Relaxed structures: InAlN2

In InAlN2, every In atom was replaced by Sc or Ga. Each began in the structure of InAlN2, and the atoms and the lattice relaxed within its symmetry.

InAlN2 (P3m1), relaxed in r2SCAN (VASP):
{"group": "P3m1", "cell": {"a": 3.318, "c": 16.286}, "sites": [["Al", "1a", 0, 0, 0.6865], ["Al", "1a", 0, 0, 0.9836], ["Al", "1b", "1/3", "2/3", 0.8351], ["In", "1a", 0, 0, 0.3341], ["In", "1b", "1/3", "2/3", 0.1498], ["In", "1b", "1/3", "2/3", 0.5187], ["N", "1a", 0, 0, 0.0981], ["N", "1a", 0, 0, 0.4663], ["N", "1a", 0, 0, 0.8018], ["N", "1b", "1/3", "2/3", 0.282], ["N", "1b", "1/3", "2/3", 0.6537], ["N", "1b", "1/3", "2/3", 0.9503]]}

ScAlN2 (P3m1), relaxed in r2SCAN (VASP):
{"group": "P3m1", "cell": {"a": 3.299, "c": 15.762}, "sites": [["Al", "1a", 0, 0, 0.6827], ["Al", "1a", 0, 0, 0.9865], ["Al", "1b", "1/3", "2/3", 0.8346], ["N", "1a", 0, 0, 0.1055], ["N", "1a", 0, 0, 0.4662], ["N", "1a", 0, 0, 0.8027], ["N", "1b", "1/3", "2/3", 0.2846], ["N", "1b", "1/3", "2/3", 0.6495], ["N", "1b", "1/3", "2/3", 0.9547], ["Sc", "1a", 0, 0, 0.3309], ["Sc", "1b", "1/3", "2/3", 0.1493], ["Sc", "1b", "1/3", "2/3", 0.5127]]}

ScAlN2 (P3m1), relaxed in PBEsol (Quantum ESPRESSO):
{"group": "P3m1", "cell": {"a": 3.296, "c": 15.613}, "sites": [["Al", "1a", 0, 0, 0.6807], ["Al", "1a", 0, 0, 0.9875], ["Al", "1b", "1/3", "2/3", 0.834], ["N", "1a", 0, 0, 0.1082], ["N", "1a", 0, 0, 0.4659], ["N", "1a", 0, 0, 0.8023], ["N", "1b", "1/3", "2/3", 0.2858], ["N", "1b", "1/3", "2/3", 0.6477], ["N", "1b", "1/3", "2/3", 0.9559], ["Sc", "1a", 0, 0, 0.3306], ["Sc", "1b", "1/3", "2/3", 0.1504], ["Sc", "1b", "1/3", "2/3", 0.5109]]}

GaAlN2 (P3m1), relaxed in r2SCAN (VASP):
{"group": "P3m1", "cell": {"a": 3.147, "c": 15.271}, "sites": [["Al", "1a", 0, 0, 0.6712], ["Al", "1a", 0, 0, 0.9955], ["Al", "1b", "1/3", "2/3", 0.8335], ["Ga", "1a", 0, 0, 0.3335], ["Ga", "1b", "1/3", "2/3", 0.1627], ["Ga", "1b", "1/3", "2/3", 0.5048], ["N", "1a", 0, 0, 0.1194], ["N", "1a", 0, 0, 0.462], ["N", "1a", 0, 0, 0.7952], ["N", "1b", "1/3", "2/3", 0.2911], ["N", "1b", "1/3", "2/3", 0.6337], ["N", "1b", "1/3", "2/3", 0.9574]]}

GaAlN2 (P3m1), held on the lattice of InAlN2, relaxed in r2SCAN (VASP):
{"group": "P3m1", "cell": {"a": 3.318, "c": 16.286}, "sites": [["Al", "1a", 0, 0, 0.6718], ["Al", "1a", 0, 0, 0.9958], ["Al", "1b", "1/3", "2/3", 0.8339], ["Ga", "1a", 0, 0, 0.3332], ["Ga", "1b", "1/3", "2/3", 0.1623], ["Ga", "1b", "1/3", "2/3", 0.5046], ["N", "1a", 0, 0, 0.119], ["N", "1a", 0, 0, 0.4621], ["N", "1a", 0, 0, 0.7952], ["N", "1b", "1/3", "2/3", 0.2909], ["N", "1b", "1/3", "2/3", 0.634], ["N", "1b", "1/3", "2/3", 0.9571]]}

GaAlN2 (P3m1), held on the lattice of InAlN2, relaxed in PBEsol (Quantum ESPRESSO):
{"group": "P3m1", "cell": {"a": 3.314, "c": 16.238}, "sites": [["Al", "1a", 0, 0, 0.6711], ["Al", "1a", 0, 0, 0.9962], ["Al", "1b", "1/3", "2/3", 0.8337], ["Ga", "1a", 0, 0, 0.3335], ["Ga", "1b", "1/3", "2/3", 0.163], ["Ga", "1b", "1/3", "2/3", 0.5042], ["N", "1a", 0, 0, 0.12], ["N", "1a", 0, 0, 0.4619], ["N", "1a", 0, 0, 0.7948], ["N", "1b", "1/3", "2/3", 0.2913], ["N", "1b", "1/3", "2/3", 0.633], ["N", "1b", "1/3", "2/3", 0.9573]]}
